Relaxed structures: Na3AsSe3

In Na3AsSe3, one As atom in 4 was replaced by Si, Ge or Sn. All runs used one cell of 28 atoms, in which the atoms and the lattice relaxed.

Si substituting for As in Na3AsSe3 (R3c), 1 in 4, spin-polarized, relaxed in r2SCAN (VASP):
{"group": "R3", "cell": {"a": 11.87, "c": 17.301}, "sites": [["As", "3a", 0, 0, 0.5017], ["As", "3a", 0, 0, 0.7499], ["As", "3a", 0, 0, 0.9993], ["Na", "9b", 0.1236, 0.4023, 0.7739], ["Na", "9b", 0.1253, 0.7209, 0.5238], ["Na", "9b", 0.1276, 0.4067, 0.275], ["Na", "9b", 0.138, 0.7235, 0.0213], ["Se", "9b", 0.0453, 0.842, 0.6918], ["Se", "9b", 0.0463, 0.2034, 0.9412], ["Se", "9b", 0.0466, 0.8438, 0.192], ["Se", "9b", 0.0482, 0.2038, 0.4433], ["Si", "3a", 0, 0, 0.2298]]}

Si substituting for As in Na3AsSe3 (R3c), 1 in 4, spin-polarized, relaxed in PBEsol (VASP):
{"group": "R3", "cell": {"a": 11.904, "c": 16.812}, "sites": [["As", "3a", 0, 0, 0.001], ["As", "3a", 0, 0, 0.5043], ["As", "3a", 0, 0, 0.7512], ["Na", "9b", 0.1232, 0.3976, 0.775], ["Na", "9b", 0.1233, 0.4001, 0.276], ["Na", "9b", 0.1241, 0.7244, 0.5255], ["Na", "9b", 0.1339, 0.7237, 0.023], ["Se", "9b", 0.0435, 0.8416, 0.6895], ["Se", "9b", 0.0458, 0.2027, 0.4424], ["Se", "9b", 0.046, 0.8438, 0.1893], ["Se", "9b", 0.0463, 0.2027, 0.9395], ["Si", "3a", 0, 0, 0.2305]]}

Ge substituting for As in Na3AsSe3 (R3c), 1 in 4, spin-polarized, relaxed in r2SCAN (VASP):
{"group": "R3", "cell": {"a": 11.923, "c": 17.142}, "sites": [["As", "3a", 0, 0, 0.4996], ["As", "3a", 0, 0, 0.7507], ["As", "3a", 0, 0, 0.9996], ["Ge", "3a", 0, 0, 0.2349], ["Na", "9b", 0.1235, 0.4011, 0.7749], ["Na", "9b", 0.1251, 0.7206, 0.5238], ["Na", "9b", 0.1294, 0.4074, 0.2746], ["Na", "9b", 0.1301, 0.7252, 0.0239], ["Se", "9b", 0.0444, 0.2021, 0.941], ["Se", "9b", 0.0463, 0.8438, 0.6916], ["Se", "9b", 0.0474, 0.8386, 0.1906], ["Se", "9b", 0.0483, 0.203, 0.4405]]}

Ge substituting for As in Na3AsSe3 (R3c), 1 in 4, spin-polarized, relaxed in PBEsol (VASP):
{"group": "R3", "cell": {"a": 11.954, "c": 16.646}, "sites": [["As", "3a", 0, 0, 0.0015], ["As", "3a", 0, 0, 0.5022], ["As", "3a", 0, 0, 0.7523], ["Ge", "3a", 0, 0, 0.2368], ["Na", "9b", 0.1234, 0.3979, 0.7759], ["Na", "9b", 0.1246, 0.7254, 0.5253], ["Na", "9b", 0.125, 0.4007, 0.2756], ["Na", "9b", 0.1266, 0.7252, 0.0253], ["Se", "9b", 0.0448, 0.8436, 0.6893], ["Se", "9b", 0.0449, 0.2015, 0.9393], ["Se", "9b", 0.0454, 0.2015, 0.4393], ["Se", "9b", 0.0463, 0.8383, 0.1883]]}

Sn substituting for As in Na3AsSe3 (R3c), 1 in 4, spin-polarized, relaxed in r2SCAN (VASP):
{"group": "R3", "cell": {"a": 12.007, "c": 16.973}, "sites": [["As", "3a", 0, 0, 0.0005], ["As", "3a", 0, 0, 0.4964], ["As", "3a", 0, 0, 0.751], ["Na", "9b", 0.1168, 0.7261, 0.0295], ["Na", "9b", 0.1235, 0.401, 0.7754], ["Na", "9b", 0.1302, 0.7252, 0.524], ["Na", "9b", 0.1333, 0.4089, 0.2717], ["Se", "9b", 0.0444, 0.2012, 0.9415], ["Se", "9b", 0.0463, 0.8283, 0.1889], ["Se", "9b", 0.0472, 0.2008, 0.4359], ["Se", "9b", 0.0486, 0.8473, 0.6909], ["Sn", "3a", 0, 0, 0.2461]]}

Sn substituting for As in Na3AsSe3 (R3c), 1 in 4, spin-polarized, relaxed in PBEsol (VASP):
{"group": "R3", "cell": {"a": 12.049, "c": 16.337}, "sites": [["As", "3a", 0, 0, 0.0019], ["As", "3a", 0, 0, 0.4993], ["As", "3a", 0, 0, 0.7536], ["Na", "9b", 0.114, 0.7293, 0.029], ["Na", "9b", 0.1241, 0.7259, 0.5242], ["Na", "9b", 0.1255, 0.4008, 0.777], ["Na", "9b", 0.1296, 0.4016, 0.2745], ["Se", "9b", 0.0411, 0.199, 0.9382], ["Se", "9b", 0.0442, 0.1975, 0.4323], ["Se", "9b", 0.0443, 0.8294, 0.1885], ["Se", "9b", 0.0477, 0.8478, 0.6883], ["Sn", "3a", 0, 0, 0.257]]}
